Crystal record: ZnPt2In3 (R3m)

ZnPt2In3 was modelled from MgPt2In3 (R3m; itself made from PtIn2 by substitution) by replacing Mg by Zn.

We optimised the atoms and lattice with plane-wave PBE in VASP, keeping the symmetry. For comparison we relaxed it with the machine-learned potential PET-OMat-S and SCAN (VASP).

Computing times, on virtual CPUs of a shared server
Method | k-points | One run
PBE (VASP) | 10×10×10 | 2.8 min on 2 CPUs
SCAN (VASP) | 10×10×10 | 3.9 min on 16 CPUs
PET-OMat-S | n/a | under 1 s on 1 CPU
One run is the wall time to compute the 6-atom cell from scratch, at fixed geometry with those k-points, plus any analysis of its bands, orbitals and charges, which differs between methods.

The density of states is a broadened average over interpolated bands, and can be 20% or more from the value at the Fermi level itself.

Method | Formation energy (eV/atom) | Volume per atom (Å³) | Bulk modulus (GPa) | Density of states at E_F (states/eV per atom)
PBE | −0.425 | 21.54 | n/a | 0.43
PET-OMat-S | −0.446 | 21.55 | 88 | n/a
SCAN | n/a | 20.27 | n/a | 0.39

It has no band gap in PBE. Local-orbital PBEsol in the program CP2K has no result, as it failed a test of convergence.

At 0 K, PET-OMat-S finds no imaginary vibration in a supercell of 48 atoms.

The crystal is trigonal (R3m). Its primitive cell in POSCAR format:
ZnPt2In3
1.0
-4.5077 0 0
2.2538 3.9038 0
2.2538 -1.3013 -7.3453
Zn In Pt
1 3 2
Direct
0.7499 0.8749 0.6248
0.2583 0.1292 0.3875
0.7496 0.3748 0.1244
0.2441 0.6221 0.8662
0.9968 0.9984 0.9953
0.0012 0.5006 0.5019